Relaxed structures from a DFT study of Fe on Zn's site in ZnTe (F-43m)

They can include metastable forms and reference structures, such as a clean host or a free molecule. Learned potentials proposed many of the starting structures, and made any amorphous part.

A periodic cell (FeTe27Zn26, net moment 4 μB), relaxed in r2SCAN+rVV10 with forces of up to 0.12 eV/Å left:
54
Lattice="9.1221 0 -9.1221 0 9.1221 -9.1221 9.1221 9.1221 0" pbc="T T T"
Te 10.641 10.623 -16.733
Te 13.679 13.677 -16.717
Te 16.696 16.71 -16.712
Zn 9.129 6.083 -15.193
Zn 12.168 9.134 -15.197
Zn 15.204 12.167 -15.203
Te 10.643 7.601 -13.679
Te 7.601 10.641 -13.68
Te 13.682 10.647 -13.683
Te 10.647 13.679 -13.684
Te 16.717 13.679 -13.681
Te 13.683 16.717 -13.683
Zn 9.126 3.051 -12.161
Zn 6.083 6.092 -12.159
Zn 12.165 6.087 -12.163
Zn 9.123 9.129 -12.16
Zn 15.198 9.133 -12.167
Zn 12.164 12.167 -12.16
Te 10.642 4.562 -10.641
Te 7.602 7.601 -10.641
Te 13.678 7.6 -10.644
Te 4.565 10.643 -10.644
Te 10.643 10.639 -10.642
Te 16.719 10.63 -10.637
Te 7.603 13.679 -10.641
Te 13.686 13.677 -10.649
Te 10.671 16.712 -10.649
Zn 12.163 3.049 -9.119
Zn 6.081 3.051 -9.12
Zn 3.057 6.078 -9.113
Zn 9.124 6.09 -9.12
Zn 15.19 6.078 -9.126
Zn 6.082 9.129 -9.121
Zn 12.164 9.129 -9.12
Zn 9.123 12.166 -9.121
Fe 9.116 18.204 -9.125
Te 7.602 4.562 -7.602
Te 4.566 7.6 -7.599
Te 10.643 7.601 -7.601
Te 7.601 10.639 -7.602
Te 13.679 10.643 -7.599
Te 10.641 13.679 -7.603
Zn 6.074 0.014 -6.071
Zn 9.123 3.049 -6.08
Zn 3.041 3.051 -6.078
Zn 6.082 6.087 -6.077
Zn 12.164 6.091 -6.081
Zn 9.123 9.128 -6.081
Te 4.561 4.559 -4.561
Te 7.6 7.601 -4.564
Te 10.643 10.641 -4.564
Zn 3.051 0.014 -3.046
Zn 6.084 3.05 -3.04
Zn 9.119 6.085 -3.046

A periodic cell (FeTe27Zn26, charge +2), relaxed in r2SCAN+rVV10:
54
Lattice="9.1221 0 -9.1221 0 9.1221 -9.1221 9.1221 9.1221 0" pbc="T T T"
Te 10.511 10.524 -16.859
Te 16.766 16.788 -16.77
Te 13.673 13.658 -16.719
Te 10.638 7.601 -13.677
Te 7.605 10.627 -13.667
Te 13.682 10.643 -13.684
Te 10.648 13.658 -13.692
Te 16.717 13.659 -13.678
Te 13.681 16.682 -13.686
Zn 12.155 12.152 -12.157
Zn 6.099 6.078 -12.145
Zn 9.127 9.121 -12.14
Te 10.641 4.569 -10.642
Te 7.602 7.594 -10.643
Te 13.678 7.602 -10.639
Te 4.579 10.626 -10.64
Te 10.641 10.638 -10.643
Te 7.609 13.672 -10.636
Te 13.688 13.659 -10.649
Te 10.599 16.788 -10.595
Te 16.845 10.535 -10.516
Zn 6.074 3.054 -9.061
Zn 3.068 6.067 -9.076
Zn 9.123 6.105 -9.121
Zn 6.106 9.121 -9.118
Zn 12.139 9.119 -9.127
Zn 9.121 12.147 -9.123
Fe 9.114 18.138 -9.129
Te 7.603 4.569 -7.602
Te 4.568 7.602 -7.605
Te 10.641 7.595 -7.602
Te 7.602 10.638 -7.603
Te 13.664 10.624 -7.608
Te 10.633 13.67 -7.611
Zn 9.068 3.049 -6.077
Zn 3.045 3.062 -6.075
Zn 0.043 6.067 -6.055
Zn 6.069 6.092 -6.064
Zn 12.144 6.076 -6.1
Zn 3.037 9.101 -6.085
Zn 9.117 9.119 -6.104
Zn 6.088 12.152 -6.088
Zn 6.045 0.056 -6.043
Te 4.56 4.556 -4.562
Te 7.606 7.601 -4.565
Te 10.636 10.624 -4.579
Zn 3.079 0.055 -3.076
Zn 3.058 6.092 -3.054
Zn 9.085 6.066 -3.065
Zn 0.058 3.052 -3.046
Zn 6.079 3.064 -3.045
Zn 6.084 9.101 -3.038
Zn 3.047 3.049 -0.058
Zn 6.057 6.066 -0.041

A periodic cell (FeTe27Zn26, charge +2, net moment 4 μB), relaxed in r2SCAN+rVV10:
54
Lattice="9.1221 0 -9.1221 0 9.1221 -9.1221 9.1221 9.1221 0" pbc="T T T"
Te 10.614 10.613 -16.754
Te 13.68 13.674 -16.714
Te 16.712 16.71 -16.711
Te 10.642 7.597 -13.677
Te 7.604 10.631 -13.67
Te 13.682 10.646 -13.683
Te 10.651 13.675 -13.685
Te 16.713 13.675 -13.68
Te 13.683 16.708 -13.683
Zn 6.089 6.098 -12.154
Zn 12.156 12.171 -12.154
Zn 9.126 9.13 -12.148
Te 13.685 13.675 -10.652
Te 10.641 4.56 -10.641
Te 7.603 7.594 -10.641
Te 13.677 7.596 -10.642
Te 4.575 10.631 -10.639
Te 10.641 10.637 -10.641
Te 16.748 10.621 -10.616
Te 7.603 13.67 -10.642
Te 10.655 16.712 -10.65
Zn 6.057 3.07 -9.087
Zn 3.065 6.072 -9.089
Zn 9.123 6.099 -9.12
Zn 6.096 9.129 -9.117
Zn 12.15 9.128 -9.124
Zn 9.123 12.167 -9.121
Fe 9.119 18.204 -9.123
Te 7.602 4.56 -7.603
Te 4.567 7.597 -7.601
Te 10.641 7.594 -7.602
Te 7.603 10.637 -7.602
Te 13.668 10.631 -7.604
Te 10.641 13.669 -7.602
Zn 6.055 0.052 -6.051
Zn 3.044 3.061 -6.076
Zn 9.092 3.07 -6.056
Zn 0.029 6.072 -6.056
Zn 6.077 6.091 -6.073
Zn 12.157 6.098 -6.086
Zn 3.057 9.117 -6.064
Zn 9.119 9.128 -6.093
Zn 6.089 12.171 -6.087
Te 4.561 4.554 -4.56
Te 7.601 7.596 -4.565
Te 10.639 10.63 -4.574
Zn 3.07 0.052 -3.066
Zn 0.034 3.07 -3.064
Zn 9.098 6.073 -3.06
Zn 6.067 9.118 -3.054
Zn 6.08 3.062 -3.042
Zn 3.048 6.091 -3.045
Zn 3.065 3.07 -0.031
Zn 6.061 6.072 -0.026

A periodic cell (FeTe27Zn26, charge -2, net moment 2 μB), relaxed in r2SCAN+rVV10:
54
Lattice="9.1221 0 -9.1221 0 9.1221 -9.1221 9.1221 9.1221 0" pbc="T T T"
Zn 12.148 12.139 -18.191
Zn 15.253 15.243 -18.167
Te 16.825 16.811 -16.837
Te 10.635 10.608 -16.726
Te 13.681 13.679 -16.718
Zn 18.163 15.25 -15.26
Zn 15.261 18.164 -15.263
Zn 12.148 9.145 -15.213
Zn 9.169 12.138 -15.215
Zn 15.184 12.178 -15.184
Zn 12.177 15.196 -15.189
Te 10.631 7.581 -13.699
Te 7.593 10.63 -13.697
Te 13.678 10.631 -13.687
Te 10.648 13.679 -13.686
Te 16.718 13.68 -13.683
Te 13.683 16.73 -13.682
Zn 9.13 9.13 -12.18
Zn 6.092 12.156 -12.151
Zn 12.18 12.178 -12.182
Zn 15.192 15.198 -12.173
Zn 12.152 6.096 -12.148
Zn 15.221 9.163 -12.147
Zn 18.185 12.13 -12.138
Zn 9.199 15.241 -12.114
Zn 12.103 18.164 -12.104
Te 10.64 4.536 -10.642
Te 7.601 7.598 -10.642
Te 13.701 7.585 -10.638
Te 4.545 10.631 -10.649
Te 10.646 10.643 -10.645
Te 16.756 10.576 -10.612
Te 7.598 13.689 -10.645
Te 13.682 13.681 -10.646
Te 10.528 16.81 -10.543
Zn 15.229 12.13 -9.184
Zn 12.105 15.252 -9.201
Fe 9.145 0.116 -9.1
Zn 9.124 6.068 -9.119
Zn 6.062 9.13 -9.113
Zn 12.186 9.127 -9.127
Zn 9.122 12.189 -9.121
Te 7.601 4.535 -7.603
Te 4.544 7.583 -7.61
Te 10.644 7.597 -7.599
Te 7.598 10.643 -7.597
Te 13.697 10.635 -7.597
Te 10.644 13.691 -7.6
Zn 6.095 6.096 -6.091
Zn 9.116 9.127 -6.058
Zn 12.156 12.159 -6.088
Te 4.562 4.558 -4.56
Te 7.606 7.585 -4.542
Te 10.647 10.634 -4.547

A periodic cell (FeTe27Zn26, charge -4), relaxed in r2SCAN+rVV10:
54
Lattice="9.1221 0 -9.1221 0 9.1221 -9.1221 9.1221 9.1221 0" pbc="T T T"
Zn 12.103 12.09 -18.138
Zn 15.283 15.295 -18.106
Te 10.507 10.494 -16.88
Te 16.877 16.91 -16.879
Te 13.677 13.682 -16.737
Zn 12.102 9.258 -15.276
Zn 9.259 12.078 -15.265
Zn 18.111 15.294 -15.288
Zn 15.273 18.152 -15.269
Zn 15.173 12.199 -15.176
Zn 12.178 15.172 -15.2
Te 10.638 7.605 -13.724
Te 13.686 10.645 -13.686
Te 7.591 10.651 -13.703
Te 10.647 13.683 -13.697
Te 16.728 13.689 -13.685
Te 13.711 16.68 -13.704
Zn 9.136 9.14 -12.2
Zn 12.204 12.207 -12.196
Zn 15.209 15.177 -12.172
Zn 12.139 6.123 -12.14
Zn 15.274 9.255 -12.1
Zn 18.126 12.083 -12.124
Zn 6.115 12.192 -12.13
Zn 9.264 15.294 -12.099
Zn 12.14 18.136 -12.146
Te 10.643 4.513 -10.66
Te 4.544 10.643 -10.668
Te 7.609 7.603 -10.642
Te 13.721 7.604 -10.64
Te 10.65 10.666 -10.649
Te 13.708 13.688 -10.643
Te 7.612 13.761 -10.643
Te 16.884 10.489 -10.514
Te 10.524 16.908 -10.534
Zn 15.277 12.077 -9.259
Zn 12.098 15.295 -9.273
Zn 9.127 6.032 -9.124
Zn 6.048 9.137 -9.118
Zn 12.203 9.138 -9.132
Zn 9.128 12.241 -9.123
Te 7.604 4.506 -7.605
Te 4.531 7.599 -7.614
Te 10.645 7.598 -7.607
Te 7.604 10.658 -7.604
Te 13.709 10.652 -7.596
Te 10.651 13.762 -7.616
Zn 6.115 6.114 -6.114
Zn 12.144 12.193 -6.117
Zn 9.122 9.134 -6.048
Te 4.565 4.578 -4.564
Te 10.67 10.646 -4.553
Te 7.61 7.601 -4.533
Fe 0.022 0.013 -0.02

A periodic cell (FeTe27Zn26, charge -4, net moment 2 μB), relaxed in r2SCAN+rVV10 with forces of up to 0.12 eV/Å left:
54
Lattice="9.1221 0 -9.1221 0 9.1221 -9.1221 9.1221 9.1221 0" pbc="T T T"
Zn 12.133 12.124 -18.189
Zn 15.247 15.252 -18.172
Te 16.839 16.814 -16.822
Te 10.624 10.571 -16.738
Te 13.683 13.686 -16.716
Zn 15.254 18.177 -15.264
Zn 12.169 9.165 -15.193
Zn 9.175 12.126 -15.227
Zn 15.186 12.169 -15.197
Zn 18.181 15.253 -15.246
Te 10.651 7.595 -13.675
Te 7.6 10.642 -13.682
Te 13.709 10.658 -13.657
Te 10.65 13.688 -13.682
Te 16.725 13.686 -13.685
Te 13.684 16.74 -13.681
Zn 9.125 9.124 -12.178
Zn 6.084 12.169 -12.156
Zn 12.17 12.168 -12.181
Zn 15.187 15.195 -12.179
Zn 12.146 6.073 -12.15
Zn 18.182 12.116 -12.15
Zn 9.193 15.251 -12.117
Zn 12.099 18.176 -12.114
Te 10.642 4.527 -10.635
Te 7.605 7.603 -10.637
Te 13.69 7.582 -10.629
Te 4.556 10.641 -10.643
Te 16.732 10.57 -10.633
Te 10.65 10.651 -10.637
Te 7.603 13.704 -10.639
Te 13.682 13.686 -10.64
Te 10.543 16.814 -10.526
Zn 15.221 12.118 -9.182
Zn 12.12 15.255 -9.183
Fe 9.112 0.129 -9.129
Zn 9.114 6.051 -9.132
Zn 6.064 9.126 -9.118
Zn 12.168 9.115 -9.135
Zn 9.116 12.185 -9.128
Te 7.611 4.53 -7.6
Te 4.567 7.598 -7.59
Te 10.64 7.6 -7.605
Te 13.693 10.636 -7.597
Te 7.607 10.652 -7.594
Te 10.65 13.699 -7.594
Zn 6.093 6.075 -6.096
Zn 12.163 6.082 -6.082
Zn 9.109 9.116 -6.078
Zn 12.151 12.154 -6.096
Te 4.563 4.557 -4.559
Te 7.617 7.583 -4.555
Te 10.648 10.638 -4.555
Zn 6.085 9.122 -3.039

A periodic cell (FeTe27Zn26, charge -3, net moment 1 μB), relaxed in r2SCAN+rVV10 with forces of up to 0.13 eV/Å left:
54
Lattice="9.1221 0 -9.1221 0 9.1221 -9.1221 9.1221 9.1221 0" pbc="T T T"
Zn 12.138 12.132 -18.19
Zn 15.25 15.256 -18.171
Te 16.837 16.811 -16.824
Te 10.629 10.582 -16.733
Te 13.684 13.684 -16.718
Zn 15.254 18.169 -15.262
Zn 12.164 9.157 -15.196
Zn 9.171 12.133 -15.224
Zn 15.185 12.17 -15.191
Zn 12.168 15.198 -15.198
Zn 18.179 15.256 -15.245
Te 10.647 7.591 -13.68
Te 7.594 10.637 -13.69
Te 13.701 10.642 -13.665
Te 10.647 13.684 -13.681
Te 16.72 13.682 -13.686
Te 13.682 16.728 -13.683
Zn 12.152 6.081 -12.15
Zn 9.124 9.124 -12.181
Zn 15.214 9.133 -12.154
Zn 6.091 12.163 -12.151
Zn 12.174 12.17 -12.182
Zn 15.192 15.196 -12.174
Zn 18.188 12.127 -12.148
Zn 9.196 15.255 -12.116
Zn 12.102 18.17 -12.112
Te 10.643 4.534 -10.641
Te 7.605 7.6 -10.638
Te 13.692 7.582 -10.637
Te 4.551 10.637 -10.648
Te 10.645 10.645 -10.64
Te 16.735 10.581 -10.632
Te 7.601 13.702 -10.643
Te 13.678 13.682 -10.646
Te 10.541 16.81 -10.528
Zn 15.22 12.128 -9.179
Zn 12.12 15.258 -9.182
Fe 9.116 0.129 -9.125
Zn 9.119 6.056 -9.125
Zn 6.062 9.125 -9.118
Zn 12.175 9.118 -9.133
Zn 9.117 12.189 -9.126
Te 7.603 4.535 -7.601
Te 4.562 7.594 -7.593
Te 10.64 7.598 -7.604
Te 7.603 10.646 -7.598
Te 13.688 10.634 -7.597
Te 10.644 13.692 -7.598
Zn 6.093 6.082 -6.092
Zn 9.112 9.119 -6.069
Zn 12.157 12.161 -6.089
Te 4.567 4.555 -4.555
Te 7.609 7.582 -4.554
Te 10.649 10.636 -4.558

A periodic cell (FeTe27Zn26, charge -1, net moment 3 μB), relaxed in r2SCAN+rVV10 with forces of up to 0.10 eV/Å left:
54
Lattice="9.1221 0 -9.1221 0 9.1221 -9.1221 9.1221 9.1221 0" pbc="T T T"
Zn 12.145 12.153 -18.208
Zn 15.219 15.223 -18.211
Te 10.615 10.616 -16.751
Te 13.683 13.681 -16.721
Te 16.74 16.734 -16.738
Zn 12.145 9.163 -15.219
Zn 9.158 12.152 -15.22
Zn 15.197 12.174 -15.195
Zn 12.166 15.204 -15.198
Zn 18.213 15.221 -15.214
Zn 15.221 18.215 -15.218
Te 10.641 7.599 -13.687
Te 7.602 10.64 -13.688
Te 13.684 10.639 -13.681
Te 10.644 13.68 -13.683
Te 16.719 13.68 -13.681
Te 13.683 16.715 -13.683
Zn 6.08 6.084 -12.163
Zn 12.157 6.094 -12.155
Zn 9.124 9.131 -12.169
Zn 6.084 12.164 -12.159
Zn 12.17 12.173 -12.168
Zn 15.224 9.163 -12.142
Zn 18.213 12.153 -12.143
Zn 9.154 15.223 -12.147
Zn 12.148 18.216 -12.145
Te 10.64 4.554 -10.641
Te 7.603 7.601 -10.642
Te 13.685 7.599 -10.643
Te 4.555 10.639 -10.641
Te 10.642 10.641 -10.642
Te 16.748 10.623 -10.616
Te 7.599 13.68 -10.645
Te 13.684 13.679 -10.647
Te 10.627 16.734 -10.626
Zn 15.222 12.153 -9.152
Zn 12.15 15.222 -9.152
Zn 9.123 6.082 -9.12
Zn 6.074 9.13 -9.119
Zn 12.172 9.13 -9.121
Zn 9.123 12.177 -9.12
Fe 9.119 18.22 -9.124
Te 7.604 4.554 -7.602
Te 4.556 7.6 -7.601
Te 10.642 7.601 -7.601
Te 7.601 10.641 -7.601
Te 13.687 10.639 -7.6
Te 10.645 13.681 -7.599
Zn 3.041 3.044 -6.081
Zn 6.088 6.094 -6.087
Zn 9.122 9.13 -6.071
Te 4.561 4.562 -4.56
Te 7.601 7.597 -4.558
Te 10.644 10.64 -4.557

A periodic cell (FeTe27Zn26, charge +1, net moment 5 μB), relaxed in r2SCAN+rVV10 with forces of up to 0.11 eV/Å left:
54
Lattice="9.1221 0 -9.1221 0 9.1221 -9.1221 9.1221 9.1221 0" pbc="T T T"
Te 10.615 10.62 -16.75
Te 13.681 13.678 -16.714
Te 16.711 16.711 -16.71
Te 10.642 7.602 -13.677
Te 7.603 10.638 -13.673
Te 13.682 10.648 -13.682
Te 10.652 13.679 -13.685
Te 16.713 13.678 -13.681
Te 13.682 16.711 -13.683
Zn 6.09 6.095 -12.153
Zn 9.126 9.126 -12.15
Zn 12.157 12.163 -12.155
Te 13.685 13.678 -10.652
Te 10.657 16.713 -10.652
Te 10.642 4.565 -10.642
Te 7.604 7.601 -10.64
Te 13.676 7.601 -10.643
Te 4.571 10.64 -10.642
Te 10.641 10.64 -10.641
Te 16.746 10.627 -10.617
Te 7.603 13.673 -10.641
Zn 6.06 3.068 -9.088
Zn 3.067 6.064 -9.088
Zn 9.123 6.096 -9.12
Zn 6.092 9.127 -9.118
Zn 12.153 9.126 -9.123
Zn 9.123 12.16 -9.121
Fe 9.12 18.208 -9.122
Te 7.601 4.565 -7.602
Te 4.568 7.601 -7.601
Te 10.641 7.601 -7.603
Te 7.603 10.641 -7.603
Te 13.671 10.638 -7.603
Te 10.641 13.672 -7.603
Zn 6.057 0.045 -6.054
Zn 3.045 3.055 -6.074
Zn 9.093 3.068 -6.058
Zn 0.032 6.064 -6.055
Zn 6.076 6.086 -6.072
Zn 12.156 6.095 -6.088
Zn 3.058 9.111 -6.064
Zn 9.119 9.125 -6.091
Zn 6.088 12.163 -6.086
Te 4.561 4.559 -4.561
Te 7.601 7.601 -4.566
Te 10.639 10.637 -4.572
Zn 3.067 0.045 -3.064
Zn 0.032 3.068 -3.061
Zn 9.095 6.066 -3.062
Zn 6.068 9.112 -3.054
Zn 6.079 3.057 -3.044
Zn 3.048 6.086 -3.046
Zn 3.063 3.067 -0.029
Zn 6.058 6.065 -0.028

A periodic cell (FeTe64Zn63, net moment 4 μB), relaxed in r2SCAN+rVV10:
128
Lattice="-12.1628 0 12.1628 0 12.1628 12.1628 -12.1628 12.1628 0" pbc="T T T"
Zn -3.044 0.001 3.041
Zn -6.079 3.041 3.038
Zn -9.124 6.087 3.039
Zn -12.163 9.129 3.038
Te -4.561 4.559 4.561
Te -7.602 7.602 4.561
Te -10.643 10.645 4.553
Te -13.68 13.679 4.554
Zn -6.082 0.004 6.082
Zn -9.126 3.041 6.086
Zn -3.038 3.041 6.077
Zn -12.164 6.082 6.084
Zn -6.081 6.085 6.082
Zn -15.203 9.125 6.081
Zn -9.125 9.127 6.077
Zn -12.162 12.166 6.079
Te -7.602 4.559 7.602
Te -10.64 7.6 7.602
Te -4.56 7.602 7.603
Te -13.682 10.642 7.6
Te -7.601 10.64 7.6
Te -16.723 13.684 7.601
Te -10.642 13.681 7.6
Te -13.683 16.723 7.601
Zn -12.164 3.036 9.13
Zn -6.084 3.042 9.124
Zn -15.204 6.082 9.123
Zn -9.126 6.078 9.125
Zn -3.038 6.087 9.124
Zn -18.244 9.124 9.123
Zn -12.164 9.124 9.121
Zn -6.08 9.126 9.123
Zn -21.281 12.164 9.122
Zn -15.205 12.163 9.121
Zn -9.121 12.166 9.121
Zn -12.162 15.206 9.121
Zn -6.081 15.205 9.121
Zn -9.122 18.247 9.124
Te -10.645 4.552 10.647
Te -13.683 7.599 10.643
Te -7.602 7.599 10.641
Te -16.726 10.642 10.644
Te -10.642 10.641 10.642
Te -4.558 10.643 10.642
Te -19.768 13.683 10.645
Te -13.684 13.682 10.642
Te -7.599 13.681 10.643
Te -16.724 16.724 10.642
Te -10.644 16.724 10.644
Te -13.683 19.771 10.645
Zn -18.24 6.081 12.162
Zn -12.163 6.082 12.163
Zn -6.086 6.08 12.163
Zn -21.28 9.125 12.162
Zn -15.205 9.124 12.161
Zn -9.121 9.124 12.164
Zn -3.048 9.123 12.163
Zn -18.248 12.166 12.163
Zn -12.163 12.166 12.163
Zn -6.077 12.166 12.163
Zn -21.291 15.199 12.169
Zn -15.205 15.206 12.164
Zn -9.121 15.206 12.161
Zn -12.163 18.251 12.163
Fe -12.165 24.302 12.161
Te -13.68 4.552 13.68
Te -16.723 7.599 13.685
Te -10.642 7.599 13.683
Te -19.767 10.642 13.684
Te -13.684 10.641 13.684
Te -7.6 10.642 13.682
Te -22.813 13.659 13.666
Te -16.726 13.681 13.683
Te -10.641 13.682 13.684
Te -4.556 13.682 13.681
Te -19.768 16.717 13.681
Te -13.682 16.724 13.682
Te -7.601 16.724 13.684
Te -16.727 19.76 13.68
Te -10.642 19.771 13.682
Te -13.69 22.811 13.673
Zn -12.16 3.034 15.194
Zn -15.2 6.078 15.201
Zn -9.122 6.082 15.202
Zn -18.246 9.126 15.202
Zn -12.162 9.124 15.204
Zn -6.082 9.124 15.203
Zn -21.287 12.173 15.199
Zn -15.205 12.166 15.204
Zn -9.121 12.163 15.204
Zn -18.245 15.205 15.204
Zn -12.165 15.206 15.204
Zn -15.204 18.247 15.202
Te -13.685 7.6 16.724
Te -16.723 10.64 16.726
Te -10.644 10.642 16.725
Te -19.765 13.678 16.722
Te -13.683 13.681 16.726
Te -7.602 13.684 16.725
Te -22.806 16.715 16.718
Te -16.723 16.723 16.724
Te -10.642 16.723 16.725
Te -19.766 19.763 16.724
Te -13.681 19.764 16.722
Te -16.726 22.805 16.726
Zn -12.162 6.082 18.241
Zn -15.2 9.127 18.249
Zn -9.122 9.125 18.244
Zn -18.245 12.166 18.243
Zn -12.163 12.166 18.247
Zn -21.284 15.204 18.243
Zn -15.205 15.204 18.245
Zn -18.244 18.247 18.244
Te -13.682 10.645 19.772
Te -16.724 13.678 19.766
Te -10.645 13.679 19.773
Te -19.765 16.723 19.765
Te -13.682 16.716 19.77
Te -22.807 19.764 19.766
Te -16.722 19.763 19.765
Te -19.762 22.805 19.763
Zn -12.164 9.127 21.286
Zn -15.203 12.173 21.288
Te -13.676 13.662 22.82
Te -16.722 16.718 22.807
Te -19.762 19.762 22.809
Te -22.802 22.811 22.811
Zn -15.198 15.2 24.32

A periodic cell (FeTe64Zn63, charge -1, net moment 3 μB), relaxed in r2SCAN+rVV10:
128
Lattice="-12.1628 0 12.1628 0 12.1628 12.1628 -12.1628 12.1628 0" pbc="T T T"
Te -13.683 13.68 4.548
Te -4.56 4.559 4.56
Te -7.603 7.602 4.56
Te -10.644 10.641 4.551
Zn -6.082 6.084 6.081
Zn -9.131 9.132 6.073
Zn -12.164 12.165 6.063
Zn -15.194 15.195 6.072
Te -7.603 4.559 7.603
Te -10.643 7.599 7.601
Te -4.56 7.602 7.603
Te -13.683 10.641 7.599
Te -7.6 10.642 7.601
Te -16.725 13.681 7.601
Te -10.643 13.681 7.599
Te -13.682 16.723 7.6
Zn -9.131 6.074 9.13
Zn -12.168 9.121 9.12
Zn -6.074 9.132 9.13
Zn -15.206 12.159 9.12
Zn -9.12 12.168 9.12
Zn -18.254 15.195 9.131
Zn -12.159 15.206 9.12
Zn -15.195 18.253 9.13
Te -10.643 4.549 10.644
Te -13.682 7.597 10.643
Te -7.601 7.599 10.643
Te -16.727 10.641 10.643
Te -10.642 10.64 10.642
Te -4.551 10.641 10.644
Te -19.777 13.68 10.643
Te -13.683 13.681 10.642
Te -7.598 13.68 10.643
Te -16.725 16.723 10.644
Te -10.643 16.725 10.643
Te -13.683 19.773 10.643
Zn -12.163 6.065 12.163
Zn -15.206 9.121 12.158
Zn -9.121 9.121 12.167
Zn -18.262 12.165 12.161
Zn -12.163 12.164 12.162
Zn -6.063 12.165 12.164
Zn -21.31 15.181 12.197
Zn -15.206 15.206 12.167
Zn -9.12 15.206 12.158
Zn -18.246 18.244 12.172
Zn -12.163 18.263 12.163
Zn -15.185 21.305 12.195
Fe -12.163 24.316 12.162
Te -13.682 4.549 13.682
Te -16.725 7.599 13.683
Te -10.643 7.597 13.683
Te -19.774 10.641 13.682
Te -13.683 10.64 13.683
Te -7.599 10.641 13.683
Te -22.832 13.651 13.657
Te -16.727 13.681 13.683
Te -10.642 13.681 13.684
Te -4.547 13.681 13.683
Te -19.766 16.721 13.683
Te -13.682 16.725 13.683
Te -7.6 16.723 13.682
Te -16.725 19.761 13.684
Te -10.643 19.774 13.683
Te -13.659 22.825 13.658
Zn -15.195 6.074 15.194
Zn -18.253 9.132 15.194
Zn -12.159 9.121 15.205
Zn -21.306 12.195 15.182
Zn -15.206 12.168 15.205
Zn -9.12 12.159 15.205
Zn -24.292 15.181 15.178
Zn -18.249 15.207 15.206
Zn -12.167 15.206 15.205
Zn -6.072 15.195 15.193
Zn -21.283 18.24 15.206
Zn -15.207 18.248 15.206
Zn -9.132 18.253 15.194
Zn -18.241 21.282 15.206
Zn -12.196 21.306 15.184
Zn -15.181 24.29 15.181
Te -13.682 7.599 16.725
Te -16.725 10.642 16.725
Te -10.643 10.641 16.727
Te -19.765 13.682 16.724
Te -13.682 13.68 16.727
Te -7.6 13.681 16.725
Te -22.805 16.721 16.722
Te -16.724 16.722 16.725
Te -10.643 16.723 16.726
Te -19.764 19.761 16.724
Te -13.684 19.762 16.725
Te -16.724 22.802 16.724
Zn -18.245 12.174 18.244
Zn -21.283 15.207 18.239
Zn -15.206 15.207 18.248
Zn -24.316 18.244 18.242
Zn -18.244 18.245 18.244
Zn -12.173 18.244 18.245
Zn -21.282 21.283 18.247
Zn -15.207 21.282 18.24
Zn -18.245 24.317 18.244
Zn -15.195 9.132 18.252
Zn -12.162 12.165 18.263
Zn -9.132 15.195 18.253
Te -13.682 10.641 19.775
Te -16.723 13.682 19.765
Te -10.642 13.681 19.779
Te -19.763 16.722 19.764
Te -13.683 16.721 19.766
Te -22.804 19.761 19.763
Te -16.724 19.762 19.765
Te -19.764 22.802 19.764
Zn -15.184 12.194 21.305
Zn -18.24 15.207 21.282
Zn -12.197 15.182 21.31
Zn -21.282 18.248 21.282
Zn -15.206 18.24 21.282
Zn -24.294 21.305 21.303
Zn -18.248 21.282 21.281
Zn -21.308 24.29 21.308
Te -13.658 13.652 22.831
Te -16.722 16.721 22.805
Te -19.763 19.762 22.804
Te -22.831 22.825 22.829
Zn -15.178 15.181 24.291
Zn -18.243 18.244 24.316
Zn -21.305 21.307 24.292
